BeCu2F4 (I-42m)

BeCu2F4 was modelled from BeAg2F4 (I-42m) by replacing Ag by Cu.

How was it computed?
Structure relaxed by r2SCAN in the program VASP. Also run on that structure: the hybrid HSE06 (VASP). Relaxed separately: PBEsol (GPAW) and the machine-learned potential PET-MAD-S 1.6.

Computing times, on virtual CPUs of a shared AMD EPYC server
Method | k-points | One run
r2SCAN (VASP) | 6×6×6 | not given
PBEsol (GPAW) | 6×6×6 | 67 s on 2 CPUs
SCAN (VASP) | 6×6×6 | not given
HSE06 (VASP) | 4×4×4 | not given
HSE06+BSE (VASP) | 6×6×6 | not given
PET-MAD-S 1.6 | n/a | under 1 s on 1 CPU
One run is the wall time to compute the 7-atom cell from scratch, at fixed geometry with those k-points, plus any analysis of its bands, orbitals and charges, which differs between methods. The time of a method with +BSE in its name includes its semilocal bands and screening, but not the run whose gap it borrows.

A machine-learned potential finds that this structure, once disturbed, distorts and gains at least 83 meV per atom. Optical values are for the mean permittivity over polarisations, from direct transitions, broadened by 0.1 eV or more, and lack excitons, local fields and phonons. They have a k-mesh of their own (14×14×14), which can leave them a few per cent off. For HSE06 they come from the transitions of r2SCAN, all moved by the difference between the direct gaps, which can jump by a few tenths of an eV where that gap changes its k-point or its bands. The onset of absorption is not the band gap. In tests on known crystals, it was typically 23% too low in PBEsol and 8% too low in r2SCAN, but 9% too high with the hybrid HSE06. In tests on transparent crystals, the index at 589 nm was typically 11% too high in PBEsol and 6% too high in r2SCAN, and 3 or 4% off with the hybrid HSE06.

Where are the atoms?
The crystal is tetragonal (I-42m). Its primitive cell in POSCAR format:
BeCu2F4
1.0
-2.7493 2.7493 2.571
2.7493 -2.7493 2.571
2.7493 2.7493 -2.571
Be F Cu
1 4 2
Direct
0 0 0
0.3283 0.9874 0
0.0126 0.0126 0.3409
0.9874 0.3283 0
0.6717 0.6717 0.6591
0 0.5 0.5
0.5 0 0.5

What does the calculation predict?
Property | Method and value
Band gap (eV) | r2SCAN gives 0.55, HSE06 gives 2.17, PBEsol gives 0.21
Formation energy (eV/atom) | r2SCAN gives −2.028, PBEsol gives −1.738, PET-MAD-S 1.6 gives −2.036
Volume per atom (Å³) | r2SCAN gives 11.11, PBEsol gives 11.21, PET-MAD-S 1.6 gives 10.71
Onset of strong absorption (10 per μm), in eV | r2SCAN gives 3.33, HSE06 gives 4.58, PBEsol gives 2.74
Reflectance at 589 nm (%) | r2SCAN gives 8.4, HSE06 gives 6.5, PBEsol gives 10.4
Refractive index at 589 nm | r2SCAN gives 1.80, HSE06 gives 1.68, PBEsol gives 1.92

In r2SCAN the gap is direct; the valence edge is mainly Cu d; the conduction edge is mainly Cu s and Cu d. Excitons were added by the Bethe-Salpeter equation (HSE06+BSE, in VASP), on r2SCAN bands moved rigidly to the gap of HSE06. In tests, such excitons' binding energies lay 10 to 90% above those of published calculations. The ions are held still. In a polar crystal their screening weakens the real binding, at times severalfold if it is well under 1 eV. In HSE06+BSE, the lowest direct exciton's binding energy is 0.87 eV. The binding energy counts from the smallest direct gap, and that exciton is dark or weak.

What is known of its stability?
At 0 K, PET-MAD-S 1.6 finds it unstable, with imaginary vibration at the zone centre (down to 91i cm⁻¹).